Computed properties of Ge5Te6 (C2/m)

The starting structure is a calculated one from the Alexandria database (agm003292694).

Structure relaxed by r2SCAN in our DFT code. Also run on that structure: LDA (GPAW). Relaxed separately: PBEsol (our DFT code) and the machine-learned potential PET-OMAD-S.

Computing times, on virtual CPUs of a shared AMD EPYC server
Method | k-points | One run
r2SCAN (our DFT code) | 6×6×5 | 69 s on 2 CPUs
r2SCAN (GPAW) | 6×6×5 | not given
PBEsol (our DFT code) | 6×6×5 | 73 s on 1 CPU
LDA (GPAW) | 6×6×5 | not given
mTASK (VASP) | 6×6×5 | not given
r2SCAN+rVV10+SOC (our DFT code) | 6×6×5 | 64 s on 6 CPUs
HSE06 (our DFT code) | 3×3×3 | 63 s on 2 CPUs
PET-OMAD-S | n/a | under 1 s on 1 CPU
One run is the wall time to compute the 11-atom cell from scratch, at fixed geometry with those k-points, plus any analysis of its bands, orbitals and charges, which differs between methods.

The density of states is a broadened average over interpolated bands, and can be 20% or more from the value at the Fermi level itself.

The crystal is monoclinic (C2/m). Its primitive cell in POSCAR format:
Ge5Te6
1.0
3.559 -6.3031 0.0028
3.559 6.3031 0.0028
-2.3774 0 6.7678
Ge Te
5 6
Direct
0 0 0
0.6854 0.3146 0
0.3146 0.6854 0
0.8457 0.1543 0.5
0.1543 0.8457 0.5
0.2491 0.2491 0.7502
0.7509 0.7509 0.2498
0.9128 0.5821 0.7482
0.0872 0.4179 0.2518
0.4179 0.0872 0.2518
0.5821 0.9128 0.7482

Property | r2SCAN | PBEsol | PET-OMAD-S | LDA
Formation energy (eV/atom) | 0.011 | −0.062 | −0.068 | n/a
Volume per atom (Å³) | 27.61 | 26.33 | 26.29 | n/a
Bulk modulus (GPa) | n/a | 46 | 42 | n/a
Density of states within 0.4 eV of E_F (states/eV per atom) | 0.48 | 0.48 | n/a | 0.52
Shear modulus (GPa) | n/a | 19 | 21 | n/a
Debye temperature from elasticity (K) | n/a | 191 | 202 | n/a
Highest phonon at Γ (cm⁻¹) | n/a | 178 | 175 | n/a

It has no band gap in r2SCAN, and the states at the Fermi level are mainly Te p and Ge s.

At 0 K, PBEsol finds no imaginary vibration at the zone centre, though PET-OMAD-S finds it unstable, with imaginary vibration at the zone centre (down to 27i cm⁻¹).